CdPb2HgS3Se (Pm)

This crystal was modelled from Cd3HgS3Se (Pm; itself made from CdS by substitution) by replacing 66.7% of the Cd by Zn in an ordered pattern, then replacing Zn by Pb.

Our DFT code relaxed the cell in HSE06, with our DFT code's soft PAW datasets, plane waves to 420 eV, Gaussian smearing of 0.02 eV, and energies, forces and stresses corrected to twice the k-points along each axis by r2SCAN's change. A copy was also relaxed with r2SCAN (our DFT code) and the machine-learned potential MACE-MPA-0.

Computing times, on virtual CPUs of a shared AMD EPYC server
Method | k-points | One run
HSE06 (our DFT code) | 3×4×3 | 78 s on 2 CPUs
r2SCAN (our DFT code) | 4×6×4 | 97 s on 1 CPU
r2SCAN (our DFT code, second run) | 4×6×4 | 72 s on 1 CPU
SCAN0 (VASP) | 2×4×2 | not given
MACE-MPA-0 | n/a | under 1 s on 1 CPU
One run is the wall time to compute the 8-atom cell from scratch, at fixed geometry with those k-points, plus any analysis of its bands, orbitals and charges, which differs between methods. Semilocal runs correct the energies, forces and stresses of HSE06 (our DFT code) for a coarse k-mesh, and a single run's time leaves them out.

The cell's proportions changed by 31% as it relaxed. A machine-learned potential finds that this structure, once disturbed, distorts and gains at least 30 meV per atom. Spin-orbit coupling is left out of the properties listed below, though the crystal holds Hg and Pb. The formation energy's elemental references include the S8 molecule. The HSE06 k-mesh is coarse, which can put its gap about 0.05 eV off.

The crystal is monoclinic (Pm). Its primitive cell in POSCAR format:
CdPb2HgS3Se
1.0
0 6.4874 0.0426
4.241 0 0
0 -0.0115 -9.0103
S Se Pb Cd Hg
3 1 2 1 1
Direct
0.6064 0.5 0.788
0.107 0 0.6332
0.601 0 0.3722
0.1018 0.5 0.1977
0.5398 0.5 0.185
0.0195 0.5 0.8162
0.5078 0 0.6487
0.0088 0 0.3589

At 0 K, HSE06 finds no imaginary vibration at the zone centre, though PBEsol in our DFT code finds it unstable against strain.

Method | Band gap (eV) | Formation energy (eV/atom) | Volume per atom (Å³) | Harmonic-mean electron mass (m_e)
HSE06 | 2.06 | −0.474 | 30.99 | n/a
r2SCAN | 1.46 | −0.516 | 30.65 | 0.488
MACE-MPA-0 | n/a | −0.407 | 31.35 | n/a

In HSE06 the gap is indirect. SCAN0 typically makes a semiconductor's gap 0.7 eV too wide. The hybrid SCAN0 in the program VASP disagrees on the band gap, giving 2.73 eV.